Relaxed structures from a DFT study of interstitial O in CaF2 (Fm-3m)

They can include metastable forms and reference structures, such as a clean host or a free molecule. Learned potentials proposed many of the starting structures, and made any amorphous part.

A periodic cell (Ca39F78O, charge +2), relaxed in r2SCAN:
118
Lattice="-8.1575 5.4383 8.1575 -8.1575 -8.1575 5.4383 8.1575 5.4383 8.1575" pbc="T T T"
F -1.456 -1.425 1.428
Ca -2.796 -0.057 2.8
F 1.36 1.386 3.942
F -1.371 1.39 3.985
F -4.03 -4.017 4.063
F -4.1 -1.367 4.108
F -1.356 -1.34 4.107
F -4.092 1.349 4.094
Ca -5.294 -5.248 5.431
Ca -0.003 0.014 5.441
Ca -2.724 2.721 5.445
Ca 2.709 2.721 5.437
Ca -2.683 -2.686 5.475
Ca -5.459 -0.004 5.454
F -6.889 -6.65 6.676
F 1.348 1.367 6.745
F -6.775 -4.072 6.818
F -4.037 -4.024 6.825
F -6.807 -1.358 6.808
F -4.077 -1.339 6.807
F -1.346 -1.341 6.844
F -6.807 1.375 6.806
F -4.078 1.362 6.803
F -1.365 1.37 6.754
F -6.783 4.052 6.75
F -4.084 4.085 6.803
F -1.382 4.105 6.805
F 1.354 4.097 6.796
F 4.05 4.073 6.799
Ca -0.011 2.756 8.12
Ca -5.439 -2.67 8.175
Ca -8.163 0.008 8.169
Ca -2.723 0.009 8.155
Ca -5.395 2.678 8.164
Ca -8.174 -5.265 8.289
F -4.103 -4.094 9.505
F -4.083 -1.355 9.522
F -9.522 -1.336 9.531
F -6.8 -1.325 9.533
F -9.528 1.37 9.529
F -6.804 1.397 9.534
F -4.072 1.358 9.527
F -1.372 1.393 9.481
F 1.347 1.384 9.472
F -4.09 4.088 9.528
F -1.378 4.091 9.508
F 1.349 4.087 9.504
F 4.052 4.077 9.52
F -9.532 -4.022 9.563
F -6.795 -4.019 9.56
F -1.372 -1.347 9.607
F -6.792 4.096 9.563
Ca -2.786 -2.766 10.819
Ca -0.02 0.121 10.783
Ca -8.165 -2.664 10.921
Ca -10.874 0.008 10.877
Ca -5.44 0.014 10.885
Ca -2.718 2.733 10.871
Ca 2.7 2.745 10.863
Ca -0.008 5.42 10.861
Ca -8.162 2.669 10.956
Ca -5.373 5.369 10.963
F -3.989 -1.351 12.233
F -12.341 -1.329 12.235
F -1.364 1.339 12.225
F -4.097 1.382 12.241
F 1.375 1.355 12.222
F -1.361 4.059 12.238
F 1.35 4.069 12.235
F -1.376 6.77 12.222
F 1.357 6.774 12.22
F -9.556 -1.339 12.259
F -6.776 -1.338 12.256
F -9.517 1.36 12.27
F -6.795 1.358 12.266
F -6.798 4.087 12.275
F -4.069 4.057 12.261
F -4.077 6.781 12.253
F -1.22 -1.359 12.353
F 1.293 -1.251 12.401
Ca -0.01 8.078 13.526
Ca -10.9 -2.708 13.601
Ca -5.434 -2.713 13.593
Ca -8.161 0.002 13.628
Ca -2.792 0.101 13.588
Ca -5.459 2.723 13.637
Ca 0.002 2.738 13.598
Ca -2.714 5.418 13.613
O 0.124 -1.065 13.665
F -1.178 -1.301 14.88
F -1.466 9.407 14.88
F -9.561 -1.357 14.96
F -6.772 -1.363 14.957
F -3.96 -1.357 14.964
F -12.375 -1.331 14.97
F -1.367 1.349 14.972
F -9.509 1.366 14.98
F -6.802 1.361 14.983
F -4.09 1.371 14.967
F -6.816 4.085 15.008
F -4.089 4.08 14.973
F -1.355 4.065 14.962
F -4.112 6.776 14.953
F -1.375 6.78 14.967
Ca -10.882 -0.007 16.324
Ca -5.437 -0.016 16.314
Ca -8.161 2.716 16.344
Ca -2.722 2.749 16.323
Ca -5.457 5.429 16.316
Ca -2.816 8.076 16.321
Ca -0.106 10.313 16.281
F -6.793 1.345 17.676
F -4.064 1.337 17.66
F -9.526 1.352 17.672
F -4.083 4.067 17.678
F -4.119 6.771 17.692
F -6.797 4.082 17.818
Ca -5.371 2.651 18.973

A periodic cell (Ca39F78O, charge -1, atomic moments summing to 0.9 μB), relaxed in r2SCAN:
118
Lattice="-8.1575 5.4383 8.1575 -8.1575 -8.1575 5.4383 8.1575 5.4383 8.1575" pbc="T T T"
F -1.374 -1.368 1.355
Ca -2.713 0.014 2.714
F -4.08 -4.076 4.075
F -1.365 -1.361 4.071
F -4.085 -1.347 4.077
F -4.091 1.362 4.074
F -1.379 1.357 4.079
F 1.278 1.281 4.234
Ca -2.716 -2.708 5.423
Ca -5.444 0.002 5.449
Ca -2.711 2.713 5.419
Ca 2.704 2.705 5.363
Ca -5.443 -5.441 5.549
Ca -0.028 -0.026 5.463
F -6.879 -3.924 6.721
O -6.845 -6.841 6.759
F -4.01 -4.003 6.75
F -1.377 -1.373 6.815
F -6.807 -1.307 6.796
F -4.092 -1.345 6.796
F -1.377 1.348 6.808
F 1.353 1.348 6.843
F -6.805 1.386 6.795
F -4.086 1.369 6.796
F -6.805 4.078 6.786
F -4.077 4.069 6.781
F -1.351 4.059 6.787
F 1.359 4.07 6.81
F 4.07 4.069 6.798
F -5.595 -5.597 8.003
Ca -5.456 -2.793 8.143
Ca -2.698 5.409 8.132
Ca 8.14 5.428 8.144
Ca -8.053 -5.439 8.156
Ca -8.154 0 8.161
Ca -2.742 -0.01 8.162
Ca -5.444 2.733 8.166
Ca 0.008 2.707 8.156
Ca 2.717 5.42 8.15
F -9.528 -4.075 9.514
F -9.53 -1.351 9.522
F -6.804 -1.351 9.514
F -4.092 -1.365 9.515
F -1.364 -1.36 9.52
F -9.525 1.36 9.516
F -6.802 1.352 9.518
F -4.087 1.353 9.514
F -1.37 1.353 9.517
F 1.356 1.354 9.53
F -6.811 4.047 9.506
F -4.085 4.065 9.513
F -1.354 4.063 9.511
F 1.357 4.073 9.527
F 4.072 4.076 9.523
F -6.848 -4.005 9.592
F -4.049 -4.044 9.551
Ca -8.174 -2.709 10.885
Ca -2.724 -2.718 10.879
Ca -10.896 0.003 10.888
Ca -5.445 -0.011 10.867
Ca 0.005 -0.001 10.887
Ca -8.149 2.727 10.872
Ca -2.743 2.727 10.87
Ca 2.714 2.706 10.894
Ca -5.445 5.546 10.876
Ca -0.009 5.45 10.87
F -12.243 -1.362 12.222
F -9.52 -1.354 12.235
F -6.802 -1.362 12.243
F -4.086 -1.363 12.239
F -1.371 -1.357 12.233
F -6.801 1.346 12.235
F -4.088 1.348 12.234
F -9.514 1.362 12.232
F -1.377 1.365 12.224
F 1.351 1.361 12.229
F -6.804 4.061 12.236
F -4.081 4.07 12.24
F -1.374 4.089 12.221
F 1.354 4.092 12.227
F -1.351 6.799 12.233
F 1.36 6.802 12.236
F -4.008 6.747 12.313
Ca -8.166 0 13.606
Ca -2.715 0 13.606
Ca -5.443 2.727 13.579
Ca -0.028 2.743 13.571
Ca -2.714 5.426 13.611
Ca -0.016 8.159 13.582
F -12.085 -1.439 14.877
F -1.396 -1.367 14.944
F -9.477 -1.366 14.953
F -6.783 -1.364 14.952
F -4.095 -1.362 14.953
F -9.51 1.349 14.953
F -6.796 1.356 14.953
F -4.091 1.359 14.95
F -1.38 1.357 14.951
F -6.808 4.062 14.96
F -4.085 4.067 14.962
F -1.363 4.079 14.962
F -4.089 6.79 14.969
F -1.362 6.799 14.961
F -1.367 9.512 14.952
Ca -10.959 -0.013 16.302
Ca -5.442 0.001 16.312
Ca -8.175 2.701 16.318
Ca -2.712 2.703 16.316
Ca -5.444 5.44 16.314
Ca -2.738 8.152 16.309
F -9.526 1.355 17.671
F -6.8 1.359 17.67
F -4.091 1.36 17.672
F -6.807 4.074 17.659
F -4.082 4.076 17.664
F -4.085 6.797 17.679
Ca -5.443 2.733 19.041
F -6.809 4.074 20.359

A periodic cell (Ca39F78O, charge +1, atomic moments summing to 0.9 μB), relaxed in r2SCAN:
118
Lattice="-8.1575 5.4383 8.1575 -8.1575 -8.1575 5.4383 8.1575 5.4383 8.1575" pbc="T T T"
F -1.41 -1.401 1.347
Ca -2.76 -0.014 2.754
F 1.36 1.367 3.923
F -4.018 -4.016 4.023
F -4.084 -1.354 4.088
F -1.343 -1.326 4.063
F -4.084 1.358 4.091
F -1.368 1.401 4.12
Ca -5.292 -5.289 5.338
Ca -2.682 -2.684 5.439
Ca -5.449 -0.006 5.443
Ca -0.001 0.009 5.438
Ca 2.71 2.72 5.428
Ca -2.748 2.724 5.474
O -7.796 -6.205 5.744
F -6.841 -6.623 6.746
F 1.352 1.363 6.737
F -6.749 -4.075 6.841
F -4.038 -4.052 6.773
F -6.799 -1.361 6.8
F -4.07 -1.35 6.797
F -1.348 -1.347 6.799
F -6.802 1.367 6.793
F -4.096 1.368 6.814
F -1.371 1.363 6.806
F -6.833 4.053 6.764
F -4.112 4.097 6.814
F -1.383 4.091 6.816
F 1.344 4.08 6.795
F 4.046 4.069 6.784
Ca -0.009 2.723 8.142
Ca -5.438 -2.691 8.16
Ca -8.151 0.003 8.153
Ca -2.723 0.002 8.16
Ca -5.44 2.718 8.16
Ca -8.255 -5.3 8.298
F -4.108 -4.095 9.489
F -4.085 -1.357 9.517
F -1.37 -1.371 9.527
F -9.509 -1.347 9.513
F -6.794 -1.33 9.526
F -1.356 1.35 9.524
F -9.512 1.369 9.501
F -6.801 1.421 9.521
F -4.079 1.364 9.52
F 1.351 1.352 9.484
F -4.076 4.069 9.537
F -1.372 4.07 9.517
F 1.349 4.075 9.506
F 4.072 4.078 9.505
F -6.813 4.212 9.511
F -9.563 -4.021 9.575
F -6.826 -4.046 9.555
Ca -2.761 -2.736 10.84
Ca -10.844 0.01 10.848
Ca 0.001 -0.002 10.839
Ca 2.712 2.743 10.841
Ca -8.163 -2.679 10.915
Ca -5.435 0.014 10.88
Ca -8.161 2.721 10.887
Ca -2.695 2.687 10.886
Ca -0.009 5.417 10.867
Ca -5.346 5.339 10.969
F -4.062 -1.368 12.232
F -1.344 -1.418 12.245
F -12.201 -1.328 12.224
F -9.512 -1.341 12.245
F -6.786 -1.342 12.246
F -4.067 1.346 12.248
F -9.499 1.381 12.233
F -6.792 1.369 12.238
F 1.388 1.362 12.21
F -1.349 4.043 12.241
F -6.78 4.074 12.249
F 1.36 4.065 12.229
F -4.071 6.772 12.242
F -1.374 6.769 12.218
F 1.356 6.773 12.222
F -1.334 1.308 12.253
F -4.047 4.035 12.263
Ca -0.007 8.106 13.539
Ca -10.885 -2.716 13.595
Ca -5.447 -2.722 13.588
Ca -8.164 0.005 13.603
Ca -2.743 -0.005 13.601
Ca -5.435 2.694 13.622
Ca 0.018 2.706 13.605
Ca -2.698 5.41 13.612
F -9.512 1.361 14.949
F -4.098 6.776 14.934
F -1.445 9.421 14.875
F -12.382 -1.35 14.952
F -9.574 -1.362 14.955
F -6.817 -1.367 14.953
F -4.075 -1.372 14.956
F -6.795 1.349 14.961
F -4.074 1.345 14.964
F -1.372 1.353 14.983
F -6.807 4.073 14.954
F -4.086 4.071 14.961
F -1.349 4.057 14.959
F -1.361 6.771 14.95
F -1.379 -1.384 15.054
Ca -0.152 10.613 16.201
Ca -10.884 -0.001 16.309
Ca -5.443 -0.018 16.313
Ca -8.163 2.71 16.315
Ca -2.737 2.74 16.316
Ca -5.455 5.427 16.3
Ca -2.776 8.106 16.298
F -9.531 1.348 17.655
F -6.8 1.341 17.665
F -4.08 1.345 17.671
F -6.802 4.061 17.686
F -4.081 4.078 17.67
F -4.098 6.782 17.659
Ca -5.41 2.687 18.988
F -6.687 4.081 20.356

A periodic cell (Ca20F40O, atomic moments summing to 1.7 μB), relaxed in r2SCAN:
61
Lattice="-2.7192 5.4383 8.1575 8.1575 5.4383 2.7192 -8.1575 5.4383 -2.7192" pbc="T T T"
Ca -8.148 5.439 -2.711
F -6.802 6.821 -1.359
F -4.093 6.828 -1.362
F -4.157 4.123 -1.279
Ca -2.725 2.727 0.027
Ca -5.466 5.467 0.019
Ca 0.017 5.468 0.013
Ca -2.72 8.18 -0.01
F -4.085 6.814 1.339
F -4.082 4.091 1.379
F -1.354 4.091 1.359
F 1.36 4.102 1.356
F -6.813 6.817 1.364
F -1.36 6.816 1.354
F 1.361 6.821 1.362
F 4.068 6.816 1.371
F -4.081 9.534 1.35
F -1.366 9.534 1.359
F 1.339 9.532 1.365
Ca -0.004 2.736 2.715
Ca -2.713 5.436 2.7
Ca 2.723 5.454 2.719
Ca -5.44 8.161 2.686
Ca -0.004 8.177 2.718
Ca -2.704 10.904 2.706
F -4.037 6.761 4.023
F -4.026 9.528 4.025
F -6.871 9.553 3.995
F -1.362 4.091 4.073
F 1.36 4.092 4.05
F -1.352 6.811 4.064
F 1.363 6.816 4.074
F 4.081 6.814 4.083
F 6.799 6.815 4.087
F -9.536 9.53 4.076
F -1.356 9.53 4.077
F 1.354 9.532 4.085
F -4.089 12.233 4.08
F -1.365 12.254 4.081
Ca -0.018 5.465 5.411
Ca -2.694 8.137 5.436
Ca 2.717 8.177 5.448
O -5.343 8.521 5.424
Ca -5.477 10.925 5.44
Ca -0.015 10.884 5.44
Ca -2.732 13.61 5.436
F -4.041 6.769 6.841
F -1.348 6.807 6.796
F 1.349 6.823 6.792
F -4.022 9.53 6.85
F -1.355 9.529 6.794
F 1.362 9.544 6.798
F 4.079 9.518 6.803
F -4.087 12.238 6.797
F 1.341 12.248 6.78
F -1.366 12.255 6.802
Ca 0.001 8.187 8.155
Ca 2.732 10.914 8.154
Ca -0.021 13.623 8.158
F 1.361 9.547 9.512
F 4.075 9.521 9.517

A periodic cell (Ca20F40O, charge +1, atomic moments summing to 0.9 μB), relaxed in r2SCAN:
61
Lattice="-2.7192 5.4383 8.1575 8.1575 5.4383 2.7192 -8.1575 5.4383 -2.7192" pbc="T T T"
F -4.082 4.003 -1.335
O -6.133 7.072 -1.097
F -5.657 8.008 -0.17
Ca -2.681 2.652 -0.023
Ca -2.781 8.124 -0.017
Ca -5.374 5.189 0.163
F 1.255 4.128 1.238
F -6.911 6.683 1.332
F 1.32 6.856 1.332
F -4.143 9.463 1.308
F -1.414 9.478 1.306
F -4.025 3.945 1.415
F -1.409 4.074 1.361
F -4.091 6.689 1.357
F -1.402 6.794 1.366
F 1.334 9.692 1.352
Ca -2.733 5.426 2.745
Ca 2.681 5.425 2.66
Ca -5.495 8.111 2.68
Ca -0.035 8.138 2.707
Ca -2.735 10.826 2.681
Ca -0.123 2.821 2.799
F 1.36 6.746 4.047
F 4.144 6.723 4.029
F -4.111 6.786 4.043
F -4.102 9.46 4.025
F -1.391 9.503 4.028
F -1.445 12.254 4.029
F -1.422 4.099 4.119
F 1.285 4.086 4.099
F -1.368 6.796 4.136
F 7.045 6.785 4.052
F 1.334 9.402 4.08
F -9.561 9.482 4.053
F -6.831 9.501 4.068
F -4.109 12.16 4.052
Ca -2.759 8.136 5.415
Ca 2.738 8.07 5.417
Ca -5.448 10.79 5.38
Ca -0.078 10.89 5.384
Ca -2.794 13.551 5.423
Ca -0.028 5.44 5.47
F -4.1 6.745 6.749
F -1.41 9.539 6.699
F 1.39 9.586 6.66
F -6.846 12.117 6.7
F 1.336 6.817 6.764
F -4.098 9.477 6.771
F 4.05 9.48 6.788
F -4.204 12.202 6.774
F -1.431 12.227 6.772
F 1.298 12.247 6.766
F -1.383 6.801 6.98
Ca 0.054 8.346 7.922
Ca -2.799 10.901 8.119
Ca 2.692 10.884 8.097
Ca -0.036 13.59 8.139
F 1.355 9.516 9.411
F 4.009 9.458 9.478
F 1.331 12.21 9.487
Ca 5.34 10.759 10.765

A periodic cell (Ca20F40O, charge +2), relaxed in HSE06:
61
Lattice="-2.7192 5.4383 8.1575 8.1575 5.4383 2.7192 -8.1575 5.4383 -2.7192" pbc="T T T"
F -4.087 4.089 -1.338
F -4.241 6.851 -1.339
Ca -2.678 2.699 -0.008
Ca 0.014 5.436 0.022
Ca -0.327 10.425 0.017
Ca -5.361 5.284 0.112
Ca -2.81 8.035 0.059
F 1.421 1.509 1.147
F -6.819 6.774 1.12
F -4.019 4.019 1.391
F -1.335 4.028 1.368
F 1.423 4.05 1.366
F 4.179 4.221 1.406
F -4.103 6.714 1.396
F 1.384 6.835 1.373
F -1.504 9.337 1.448
F -4.127 9.489 1.352
F 1.285 9.621 1.391
F -1.339 6.723 1.473
Ca 2.76 5.48 2.721
Ca -5.454 8.158 2.678
Ca -2.77 10.878 2.734
Ca -0.103 2.814 2.827
Ca -2.71 5.423 2.771
Ca 0.002 8.107 2.806
F -4.054 6.87 4.048
F -1.363 4.108 4.129
F 1.351 4.058 4.067
F 6.918 6.688 4.093
F 1.404 6.76 4.095
F 4.146 6.79 4.065
F -6.817 9.536 4.092
F 1.371 9.472 4.104
F -9.579 9.637 4.096
F -4.145 9.568 4.056
F -1.373 9.562 4.066
F -4.148 12.236 4.107
F -1.408 12.271 4.076
F -1.326 6.83 4.354
Ca -2.799 8.307 5.324
Ca 0.1 5.357 5.397
Ca 2.759 8.142 5.437
Ca -0.007 10.925 5.379
Ca -2.768 13.548 5.434
Ca -5.495 10.892 5.462
F 1.482 9.658 6.733
F 1.342 12.287 6.71
F -3.907 6.709 6.765
F 1.234 6.883 6.804
F -4.074 9.482 6.793
F -1.288 9.491 6.779
F 4.114 9.535 6.809
F -1.383 12.264 6.802
F -4.147 12.158 6.866
F -1.28 6.944 7.132
Ca 2.788 10.974 8.102
O -2.143 7.163 8.213
Ca 0.315 8.512 8.152
Ca 0 13.606 8.152
F 3.953 9.338 9.464
F 1.434 12.298 9.466

A periodic cell (Ca20F40O, charge +1, net moment 1 μB), relaxed in HSE06:
61
Lattice="-2.7192 5.4383 8.1575 8.1575 5.4383 2.7192 -8.1575 5.4383 -2.7192" pbc="T T T"
F -6.836 6.996 -1.424
F -4.058 4.053 -1.326
F -4.246 6.795 -1.348
Ca -2.69 2.682 0.01
Ca 0.014 5.434 0.023
Ca -2.789 8.083 0.011
Ca -5.35 5.32 0.095
O 0.405 1.934 0.337
F -6.797 6.802 1.195
F -4.025 4.033 1.383
F -1.354 4.072 1.404
F 1.404 4.118 1.407
F -4.089 6.75 1.394
F -1.36 6.774 1.376
F 1.371 6.861 1.371
F -1.42 9.436 1.352
F -4.105 9.488 1.351
F 1.344 9.657 1.368
Ca 2.735 5.462 2.719
Ca 0.002 8.14 2.739
Ca -5.439 8.164 2.716
Ca -2.749 10.837 2.745
Ca -2.706 5.455 2.757
Ca -0.099 2.862 2.876
F 1.349 4.093 4.124
F -4.071 6.817 4.091
F -1.344 6.815 4.104
F 1.383 6.796 4.092
F 4.111 6.772 4.071
F -9.543 9.495 4.079
F -6.809 9.534 4.107
F -4.092 9.501 4.096
F -1.348 9.536 4.066
F 1.384 9.494 4.082
F -4.067 12.203 4.087
F -1.366 12.269 4.116
F -1.39 4.129 4.159
F 6.794 6.751 4.195
Ca 2.771 8.131 5.433
Ca -2.697 8.178 5.424
Ca 0.004 10.911 5.397
Ca -2.758 13.541 5.447
Ca 0.047 5.459 5.459
Ca -5.443 10.85 5.459
F 1.426 9.586 6.732
F 1.349 12.267 6.733
F -4.042 6.722 6.799
F -1.219 6.839 6.777
F 1.428 6.84 6.82
F -4.049 9.464 6.825
F 4.096 9.511 6.795
F -1.309 9.554 6.779
F -4.146 12.176 6.823
F -1.379 12.237 6.815
Ca 0.166 8.329 8.051
Ca 2.729 10.908 8.116
Ca -2.883 16.03 8.065
Ca 0.004 13.593 8.155
F 3.99 9.4 9.462
F 1.389 9.547 9.5
F 1.387 12.245 9.488

A periodic cell (Ca20F40O, net moment 2 μB), relaxed in HSE06:
61
Lattice="-2.7192 5.4383 8.1575 8.1575 5.4383 2.7192 -8.1575 5.4383 -2.7192" pbc="T T T"
F -6.796 6.802 -1.402
Ca -2.719 2.718 -0.002
Ca -5.417 5.417 -0.023
Ca -2.718 8.157 -0.002
F -4.074 4.07 1.349
F -1.351 4.075 1.33
F 1.361 4.08 1.346
F -6.717 6.707 1.256
F -4.052 6.794 1.349
F 4.071 4.077 1.361
F -1.351 6.798 1.353
F 1.359 6.795 1.367
F 4.071 6.801 1.384
F -4.089 9.505 1.362
F -1.369 9.519 1.365
F 1.359 9.513 1.396
Ca 0.015 2.709 2.678
Ca -2.726 5.446 2.701
Ca 2.719 5.438 2.72
Ca 8.136 5.457 2.737
Ca -5.45 8.113 2.701
O -8.155 8.159 2.717
Ca -0.003 8.154 2.726
Ca -2.732 10.869 2.717
F -1.395 4.127 4.009
F 1.359 4.083 4.053
F -4.074 6.796 4.073
F -1.369 6.817 4.072
F 1.347 6.777 4.085
F 4.074 6.79 4.083
F 6.787 6.802 4.086
F -6.799 9.513 4.084
F -4.091 9.512 4.066
F -1.361 9.531 4.079
F 1.364 9.475 4.089
F -4.065 12.24 4.086
F -1.359 12.239 4.068
F -9.597 9.607 4.176
Ca -0.042 5.448 5.449
Ca 2.722 8.147 5.437
Ca -2.723 8.165 5.434
Ca -5.425 10.883 5.434
Ca 0.042 10.865 5.422
Ca -2.707 13.639 5.452
F -4.085 6.805 6.803
F -1.365 6.838 6.782
F 1.361 6.782 6.792
F -6.786 9.511 6.785
F -4.075 9.523 6.788
F -1.347 9.536 6.785
F 1.369 9.496 6.798
F 4.074 9.516 6.798
F -6.788 12.232 6.787
F -4.068 12.246 6.79
F -1.358 12.231 6.817
F 1.394 12.186 6.862
Ca 0.004 8.159 8.143
Ca -2.719 10.876 8.151
Ca 2.727 10.867 8.17
Ca -0.016 13.604 8.193
F 4.052 9.52 9.522

A periodic cell (Ca20F40O, charge -1, net moment 1 μB), relaxed in HSE06:
61
Lattice="-2.7192 5.4383 8.1575 8.1575 5.4383 2.7192 -8.1575 5.4383 -2.7192" pbc="T T T"
O -6.864 6.74 -1.42
F -5.616 7.974 -0.175
Ca -2.759 2.702 -0.004
Ca -5.46 5.53 -0.02
Ca -2.819 8.125 -0.037
F -4.106 4.052 1.35
F -1.391 4.05 1.338
F 1.261 4.222 1.265
F -1.372 6.784 1.323
F 1.345 6.821 1.336
F -1.388 9.487 1.326
F 1.329 9.49 1.328
F -4.018 6.723 1.415
F 4.056 6.785 1.365
F -4.06 9.535 1.37
F -6.897 6.696 1.508
Ca -5.466 8.123 2.619
Ca 0.098 2.7 2.704
Ca -2.71 5.392 2.706
Ca 2.686 5.353 2.69
Ca -0.006 8.146 2.681
Ca -2.725 10.871 2.693
F -1.376 6.783 4.044
F 1.331 6.788 4.046
F 6.742 6.769 4.047
F -4.086 9.478 4.041
F -4.101 12.213 4.043
F -1.376 4.058 4.069
F 1.293 4.138 4.139
F -4.088 6.775 4.065
F 4.034 6.775 4.063
F -9.534 9.491 4.059
F -6.811 9.49 4.067
F -1.383 9.493 4.054
F 1.334 9.487 4.05
F -1.392 12.214 4.056
Ca -0.031 5.444 5.44
Ca -2.737 8.131 5.416
Ca 2.679 8.141 5.404
Ca -5.436 10.825 5.379
Ca -2.725 13.572 5.405
Ca -0.041 10.82 5.458
F -1.405 6.767 6.749
F -6.657 12.135 6.693
F -4.108 6.782 6.775
F 1.33 6.783 6.762
F -6.821 9.49 6.788
F -4.105 9.494 6.766
F -1.397 9.478 6.774
F 1.34 9.494 6.777
F 4.063 9.49 6.776
F -4.056 12.23 6.751
F -1.365 12.218 6.777
F 1.349 12.224 6.833
Ca -2.766 10.89 8.115
Ca 2.709 10.878 8.12
Ca -0.009 13.583 8.161
Ca -0.022 8.138 8.258
F 1.417 9.573 9.447
F 4.073 9.493 9.486
Ca 5.388 10.83 10.837

A periodic cell (Ca20F40O, charge -2), relaxed in HSE06:
61
Lattice="-2.7192 5.4383 8.1575 8.1575 5.4383 2.7192 -8.1575 5.4383 -2.7192" pbc="T T T"
Ca -8.154 5.447 -2.698
O -6.903 6.688 -1.46
Ca -5.539 5.6 -0.104
Ca -2.786 2.706 -0.004
Ca -2.871 8.158 -0.022
F -5.384 8.201 0.059
F -1.388 4.059 1.317
F 1.262 4.178 1.268
F -1.367 6.791 1.299
F 1.353 6.753 1.34
F 1.354 9.38 1.333
F -4.112 4.03 1.351
F -3.99 6.681 1.425
F 4.055 6.786 1.361
F -1.366 9.497 1.353
F -6.883 6.698 1.492
F -3.977 9.615 1.453
Ca -5.444 8.139 2.541
Ca 0.174 2.61 2.619
Ca 2.697 5.278 2.703
Ca -2.708 5.366 2.691
Ca -0.004 8.129 2.667
Ca -2.699 10.905 2.728
F -1.39 6.779 3.999
F 1.311 6.787 4.049
F 1.312 9.491 4.041
F -4.099 12.232 4.05
F -1.408 4.055 4.072
F 1.247 4.15 4.148
F -4.091 6.783 4.053
F 3.987 6.781 4.061
F 6.65 6.803 4.067
F -9.516 9.485 4.061
F -6.799 9.477 4.057
F -4.087 9.493 4.063
F -1.382 9.489 4.068
F -1.374 12.209 4.09
Ca -0.05 5.436 5.428
Ca -2.75 8.13 5.406
Ca 2.658 8.145 5.393
Ca -5.446 10.831 5.379
Ca -2.726 13.59 5.424
Ca -0.028 10.812 5.467
F -1.405 6.783 6.653
F -6.668 12.153 6.703
F -4.06 12.217 6.744
F -4.12 6.799 6.771
F 1.329 6.76 6.764
F -6.817 9.502 6.765
F -4.115 9.495 6.766
F -1.415 9.486 6.775
F 1.343 9.492 6.753
F 4.054 9.493 6.772
F -1.366 12.215 6.787
F 1.353 12.218 6.815
Ca -2.768 10.881 8.118
Ca 2.719 10.877 8.113
Ca -0.001 13.567 8.158
Ca -0.109 8.048 8.328
F 1.423 9.596 9.401
F 4.061 9.481 9.481

A periodic cell (Ca20F40O), relaxed in HSE06:
61
Lattice="-2.7192 5.4383 8.1575 8.1575 5.4383 2.7192 -8.1575 5.4383 -2.7192" pbc="T T T"
F -4.093 4.022 -1.357
O -6.662 6.952 -1.22
F -5.823 7.78 -0.387
Ca -2.722 2.682 -0.017
Ca -5.407 5.367 0.029
Ca -2.76 8.108 -0.038
F 1.283 4.238 1.282
F 1.336 6.881 1.337
F -4.12 9.478 1.319
F -1.4 9.479 1.316
F 1.32 9.61 1.325
F -4.079 4.031 1.359
F -1.402 4.054 1.355
F -4.08 6.741 1.368
F -1.382 6.777 1.352
F 4.058 6.774 1.359
F -6.885 6.719 1.492
Ca -2.734 5.424 2.718
Ca 2.688 5.426 2.685
Ca -5.477 8.125 2.698
Ca -0.018 8.156 2.699
Ca -2.737 10.841 2.683
Ca -0.068 2.758 2.756
F 1.347 6.775 4.045
F 6.862 6.756 4.04
F -4.085 9.477 4.043
F -1.379 9.505 4.044
F 1.355 9.468 4.048
F -4.105 12.199 4.045
F -1.417 12.232 4.04
F -1.399 4.087 4.086
F 1.302 4.088 4.095
F -4.092 6.775 4.065
F -1.37 6.794 4.093
F 4.093 6.763 4.059
F -9.548 9.487 4.054
F -6.818 9.508 4.071
Ca -0.018 5.438 5.444
Ca -2.735 8.139 5.424
Ca 2.71 8.121 5.406
Ca -5.431 10.831 5.398
Ca -0.042 10.849 5.431
Ca -2.745 13.56 5.411
F 1.337 6.797 6.748
F 1.358 9.516 6.748
F -6.672 12.139 6.709
F -4.102 6.765 6.765
F -4.092 9.488 6.779
F -1.375 9.482 6.755
F 4.058 9.488 6.779
F -4.058 12.221 6.768
F -1.366 12.218 6.771
F 1.342 12.232 6.835
F -1.396 6.761 6.862
Ca 0.034 8.194 8.088
Ca -2.751 10.892 8.123
Ca 2.694 10.871 8.125
Ca -0.016 13.591 8.147
F 1.367 9.517 9.459
F 4.05 9.481 9.48
Ca 5.354 10.789 10.794

A periodic cell (Ca20F40O, charge +2, net moment 2 μB), relaxed in HSE06:
61
Lattice="-2.7192 5.4383 8.1575 8.1575 5.4383 2.7192 -8.1575 5.4383 -2.7192" pbc="T T T"
F -4.283 6.801 -1.359
F -4.06 4.059 -1.345
Ca -2.7 2.72 -0.031
Ca -0.032 5.482 -0.01
Ca -2.796 8.097 0.026
Ca -5.338 5.304 0.107
O 0.455 2.279 0.46
F 1.247 1.499 1.224
F -6.816 6.798 1.176
F 1.347 3.924 1.349
F -4.001 4.036 1.378
F -1.323 4.062 1.419
F -4.096 6.755 1.392
F -1.362 6.794 1.397
F 1.374 6.763 1.364
F -4.111 9.492 1.361
F -1.417 9.485 1.354
F 1.346 9.648 1.358
Ca 0.016 8.14 2.741
Ca -5.443 8.154 2.721
Ca -2.709 5.465 2.765
Ca 2.789 5.499 2.753
Ca -2.765 10.794 2.774
Ca -0.137 2.86 2.985
F 1.354 4.117 4.083
F -4.064 6.819 4.09
F 1.427 6.799 4.082
F 4.22 6.769 4.075
F 6.993 6.792 4.076
F -9.541 9.478 4.071
F -6.816 9.523 4.087
F -4.098 9.492 4.102
F -1.348 9.52 4.077
F 1.387 9.488 4.077
F -4.099 12.193 4.083
F -1.413 12.242 4.069
F -1.415 4.143 4.194
F -1.312 6.817 4.175
Ca 2.799 8.142 5.411
Ca -2.719 8.18 5.42
Ca -5.458 10.838 5.444
Ca 0.001 10.888 5.4
Ca -2.795 13.533 5.449
Ca 0.053 5.448 5.458
F 1.462 9.591 6.712
F 1.336 12.259 6.726
F -4.039 6.732 6.813
F 1.391 6.822 6.778
F -4.036 9.479 6.828
F -1.295 9.507 6.805
F 4.101 9.507 6.795
F -4.185 12.184 6.825
F -1.402 12.219 6.787
F -1.347 6.791 6.963
Ca 0.264 8.31 8.011
Ca -2.86 16.025 8.032
Ca 2.737 10.926 8.111
Ca -0.001 13.577 8.143
F 3.971 9.407 9.467
F 1.346 9.569 9.508
F 1.387 12.257 9.49
